Relaxed structures: ScNiNO

One point defect at a time was put into ScNiNO: O vacancy; Sc vacancy; O interstitial. The perfect cell has 32 atoms. Its lattice was held, and the atoms relaxed.

ScNiNO (Pmmm), spin-polarized, relaxed in r2SCAN:
{"group": "Pmmm", "cell": {"a": 3.102, "b": 3.104, "c": 4.241}, "sites": [["N", "1c", 0, 0, 0.5], ["Ni", "1a", 0, 0, 0], ["O", "1f", 0.5, 0.5, 0], ["Sc", "1h", 0.5, 0.5, 0.5]]}

A neutral O vacancy in ScNiNO (Pmmm), 32-atom cell, spin-polarized, relaxed in r2SCAN:
{"group": "Amm2", "cell": {"a": 8.482, "b": 6.208, "c": 12.41}, "sites": [["N", "8f", 0.2478, 0.2483, 0.4995], ["N", "8f", 0.2479, 0.2483, 0.2505], ["Ni", "4d", 0, 0.2376, 0.25], ["Ni", "4d", 0, 0.2377, 0.5], ["Ni", "4e", 0.5, 0.2489, 0.0002], ["Ni", "4e", 0.5, 0.2489, 0.7499], ["O", "2a", 0, 0, 0.1264], ["O", "2a", 0, 0, 0.6238], ["O", "2a", 0, 0, 0.8749], ["O", "2b", 0.5, 0, 0.1238], ["O", "2b", 0.5, 0, 0.375], ["O", "2b", 0.5, 0, 0.6261], ["O", "2b", 0.5, 0, 0.875], ["Sc", "4c", 0.245, 0, 0.875], ["Sc", "4c", 0.2472, 0, 0.6251], ["Sc", "4c", 0.2472, 0, 0.1249], ["Sc", "4c", 0.2546, 0, 0.375]]}

A neutral O vacancy in ScNiNO (Pmmm), 32-atom cell, spin-polarized, relaxed in PBEsol:
{"group": "Amm2", "cell": {"a": 8.356, "b": 6.17, "c": 12.328}, "sites": [["N", "8f", 0.243, 0.2492, 0.9993], ["N", "8f", 0.243, 0.2493, 0.7506], ["Ni", "4d", 0, 0.2423, 0.2646], ["Ni", "4d", 0, 0.2428, 0.4856], ["Ni", "4e", 0.5, 0.2477, 0.7491], ["Ni", "4e", 0.5, 0.2477, 0.0009], ["O", "2a", 0, 0, 0.172], ["O", "2a", 0, 0, 0.5781], ["O", "2a", 0, 0, 0.875], ["O", "2b", 0.5, 0, 0.125], ["O", "2b", 0.5, 0, 0.3751], ["O", "2b", 0.5, 0, 0.6249], ["O", "2b", 0.5, 0, 0.875], ["Sc", "4c", 0.2428, 0, 0.6243], ["Sc", "4c", 0.2429, 0, 0.1256], ["Sc", "4c", 0.2506, 0, 0.875], ["Sc", "4c", 0.256, 0, 0.375]]}

A neutral Sc vacancy in ScNiNO (Pmmm), 32-atom cell, spin-polarized, relaxed in r2SCAN:
{"group": "Cmmm", "cell": {"a": 6.208, "b": 12.41, "c": 8.482}, "sites": [["N", "8p", 0.23, 0.3692, 0], ["N", "8q", 0.2486, 0.3751, 0.5], ["Ni", "16r", 0.2414, 0.1203, 0.2419], ["O", "4k", 0, 0, 0.2523], ["O", "4l", 0, 0.5, 0.2486], ["O", "8n", 0, 0.2426, 0.2492], ["Sc", "2b", 0, 0.5, 0], ["Sc", "2c", 0, 0.5, 0.5], ["Sc", "2d", 0, 0, 0.5], ["Sc", "4i", 0, 0.2368, 0], ["Sc", "4j", 0, 0.2497, 0.5]]}

A neutral Sc vacancy in ScNiNO (Pmmm), 32-atom cell, spin-polarized, relaxed in PBEsol:
{"group": "Cmmm", "cell": {"a": 6.17, "b": 12.328, "c": 8.356}, "sites": [["N", "8p", 0.2303, 0.3697, 0], ["N", "8q", 0.2488, 0.3753, 0.5], ["Ni", "16r", 0.2385, 0.118, 0.2393], ["O", "4k", 0, 0, 0.247], ["O", "4l", 0, 0.5, 0.2483], ["O", "8n", 0, 0.2364, 0.2492], ["Sc", "2b", 0, 0.5, 0], ["Sc", "2c", 0, 0.5, 0.5], ["Sc", "2d", 0, 0, 0.5], ["Sc", "4i", 0, 0.237, 0], ["Sc", "4j", 0, 0.2498, 0.5]]}

A neutral O interstitial in ScNiNO (Pmmm), 32-atom cell, spin-polarized, relaxed in r2SCAN:
33
Lattice="-6.2075 0 0 -3.1038 6.2049 0 0 0 -8.4819" pbc="T T T"
Ni -6.166 0.042 -8.477
Ni -3.029 0.005 -8.455
O -4.486 1.434 -8.454
O -1.527 1.577 -8.452
Ni -3.092 3.099 -8.474
O -4.594 4.71 -8.459
Ni -6.3 3.2 -8.196
N -6.159 0.024 -6.38
Sc -4.576 1.534 -6.387
N -3.053 3.112 -6.357
Sc -4.588 4.678 -6.358
Sc -1.52 1.544 -6.334
N -6.156 3.11 -6.308
Sc -7.736 4.683 -6.316
N -6.155 6.194 -6.338
Ni -5.992 3.008 -4.4
Ni -6.196 0.017 -4.256
O -4.559 4.691 -4.251
O -4.554 1.539 -4.249
O -1.559 1.492 -4.247
Ni -3.02 3.127 -4.239
O -7.838 4.782 -4.249
Ni -6.154 6.187 -4.238
N -6.426 3.373 -2.645
N -6.221 0.044 -2.123
N -3.033 0.038 -2.097
Sc -4.484 1.493 -2.145
Sc -1.461 1.614 -2.123
N -3.093 3.129 -2.117
Sc -7.868 4.75 -2.123
Sc -4.694 4.656 -2.113
O -5.854 2.822 -1.454
O -7.728 4.645 0.001

A neutral O interstitial in ScNiNO (Pmmm), 32-atom cell, spin-polarized, relaxed in PBEsol:
33
Lattice="-6.1698 0 0 -3.0849 6.1642 0 0 0 -8.3562" pbc="T T T"
Ni -6.08 0.064 -8.355
Ni -3.075 3.091 -8.354
O -1.548 1.508 -8.333
O -7.736 4.647 -8.346
Ni -6.059 6.123 -8.342
Ni -6.469 3.094 -7.98
N -6.121 0.035 -6.268
Sc -4.546 1.527 -6.331
N -3.037 3.091 -6.267
Sc -4.555 4.648 -6.299
N -6.119 6.149 -6.266
Sc -1.518 1.527 -6.203
N -6.107 3.099 -6.195
Sc -7.694 4.659 -6.203
Ni -5.816 2.976 -4.357
Ni -6.18 0.059 -4.191
O -1.632 1.351 -4.163
O -4.46 1.477 -4.209
Ni -3.012 3.105 -4.181
O -4.512 4.729 -4.196
O -7.835 4.851 -4.17
Ni -6.145 6.115 -4.18
N -6.362 3.278 -2.64
N -3.038 0.029 -2.066
N -6.172 0.058 -2.107
Sc -4.509 1.512 -2.124
Sc -1.492 1.584 -2.09
N -3.068 3.112 -2.091
Sc -4.653 4.633 -2.084
Sc -7.797 4.71 -2.09
O -5.788 2.92 -1.345
O -4.403 1.303 -0.011
O -4.447 4.863 -0.003
